Crystal record: Sr2IrSnN2 (Pmmm)

Sr2IrSnN2 was built from Sr2IrPtN2 (Pmmm) by replacing Pt by Sn.

Structure relaxed by r2SCAN in our DFT code. Relaxed separately: PBEsol (our DFT code).

Computing times, on virtual CPUs of a shared AMD EPYC server
Method | k-points | One run
r2SCAN (our DFT code) | 10×10×5 | 68 s on 1 CPU
PBEsol (our DFT code) | 10×10×5 | 41 s on 1 CPU
r2SCAN+rVV10 (VASP) | 10×10×5 | not given
SCAN+rVV10 (VASP) | 10×10×5 | not given
HSE06 (our DFT code) | 8×8×4 | 92 s on 4 CPUs
One run is the wall time to compute the 6-atom cell from scratch, at fixed geometry with those k-points, plus any analysis of its bands, orbitals and charges, which differs between methods.

The cell's proportions changed by 29% as it relaxed. A machine-learned potential finds that this structure, once disturbed, distorts and gains at least 23 meV per atom. The plasma energy is the unscreened one, from the bands' slopes on the Fermi surface, which was sampled on a fine grid of its own, and not on the k-mesh. It is not the plasmon's energy, which is shifted by transitions between bands. Among metals that have been measured, Drude fits to optical data mostly come within 10% of such values for simple and noble metals. They are up to about 40% lower for transition metals and their compounds, and lower still for strongly correlated ones. The mean over directions is a root mean square. Spin-orbit coupling can matter with Ir: in tests on metals with 5d elements, it lowered the plasma energy by 5% typically and 17% at most. The product ρλ of resistivity and mean free path follows from the Fermi surface alone, which was sampled on a fine grid of its own, and not on the k-mesh. It assumes one mean free path λ for all electrons, and gives neither ρ nor λ by itself. The smaller it is, the less resistivity a thin film's or wire's surfaces add. As a guide to real films it is rough: among metals that have been measured, fits to resistivity against thickness match it for some, and are larger for most, at times tenfold. The mean over directions is a harmonic one. Spin-orbit coupling can matter with Ir: in tests on W and Pt, it raised ρλ by 10 to 25%.

data_Sr2IrSnN2
_symmetry_space_group_name_H-M 'Pmmm'
_symmetry_Int_Tables_number 47
_cell_length_a 3.739
_cell_length_b 4.438
_cell_length_c 7.109
_cell_angle_alpha 90
_cell_angle_beta 90
_cell_angle_gamma 90
loop_
_atom_site_label
_atom_site_fract_x
_atom_site_fract_y
_atom_site_fract_z
N1 0.5 0 0
N2 0 0.5 0.5
Sr1 0 0 0.2559
Ir1 0.5 0.5 0.5
Sn1 0.5 0.5 0

At 0 K, PBEsol finds it unstable, with imaginary vibration at the zone centre (down to 31i cm⁻¹).

Formation energy (eV/atom): r2SCAN gives −0.570, PBEsol gives −0.536
Volume per atom (Å³): r2SCAN gives 19.66, PBEsol gives 19.12
Drude plasma energy (mean over directions), in eV: r2SCAN gives 4.37, PBEsol gives 4.28
Resistivity times mean free path, ρλ (mean over directions), in 10⁻¹⁶ Ω m²: r2SCAN gives 20.8, PBEsol gives 20.3

It has no band gap in r2SCAN. It has none in HSE06 either. The machine-learned potential MACE-MPA-0 disagrees on the formation energy, giving −0.378 eV/atom.